Computed properties of Ga4Al2BSb7 (R3m)

This crystal was derived from Ga4Al2BP7 (R3m; itself made from GaP by substitution) by replacing P by Sb.

Our DFT code relaxed the cell in r2SCAN, with our DFT code's soft PAW datasets, plane waves to 500 eV, Gaussian smearing of 0.1 eV. A copy was also relaxed with PBEsol (our DFT code) and the machine-learned potential PET-OMAD-S.

Computing times, on virtual CPUs of a shared AMD EPYC server
Method | k-points | One run
r2SCAN (our DFT code) | 8×8×8 | 3 min on 2 CPUs
PBEsol (our DFT code) | 8×8×8 | 2.2 min on 2 CPUs
MS-B86bl (VASP) | 8×8×8 | not given
HSE06 (our DFT code) | 8×8×8 | 3 min on 16 CPUs
PET-OMAD-S | n/a | under 1 s on 1 CPU
One run is the wall time to compute the 14-atom cell from scratch, at fixed geometry with those k-points, plus any analysis of its bands, orbitals and charges, which differs between methods.

The hardness isn't simulated, but is estimated as 0.151 times the shear modulus, by Teter's empirical rule. In tests on known covalent crystals, that was typically within 20% of the measured hardness, and at times 50% off. It leaves out the hardening of real samples by alloying, dopants and other defects.

The crystal is trigonal (R3m). Its primitive cell in fractional coordinates:
a, b, c = 4.265, 4.265, 24.572 Å; α, β, γ = 94.98°, 94.98°, 60°
B 0.9992 0.9992 0.9977
Al 0.5734 0.5734 0.7202
Al 0.1422 0.1422 0.4265
Sb 0.9681 0.9681 0.9043
Sb 0.2528 0.2528 0.7585
Sb 0.537 0.537 0.611
Sb 0.8216 0.8216 0.4649
Sb 0.1058 0.1058 0.3173
Sb 0.3904 0.3904 0.1712
Sb 0.6751 0.6751 0.0253
Ga 0.2889 0.2889 0.8668
Ga 0.8577 0.8577 0.5732
Ga 0.4265 0.4265 0.2794
Ga 0.7112 0.7112 0.1337

Property | r2SCAN | PBEsol | PET-OMAD-S
Formation energy (eV/atom) | −0.085 | 0.028 | 0.021
Volume per atom (Å³) | 27.51 | 27.17 | 27.07
Bulk modulus (GPa) | n/a | 56 | 53
Vickers hardness estimate (GPa) | n/a | 4.8 | 4.3

It has no band gap in r2SCAN, and the states at the Fermi level are mainly Sb p. It has none in HSE06 either.

At 0 K, PBEsol finds no imaginary vibration at the zone centre.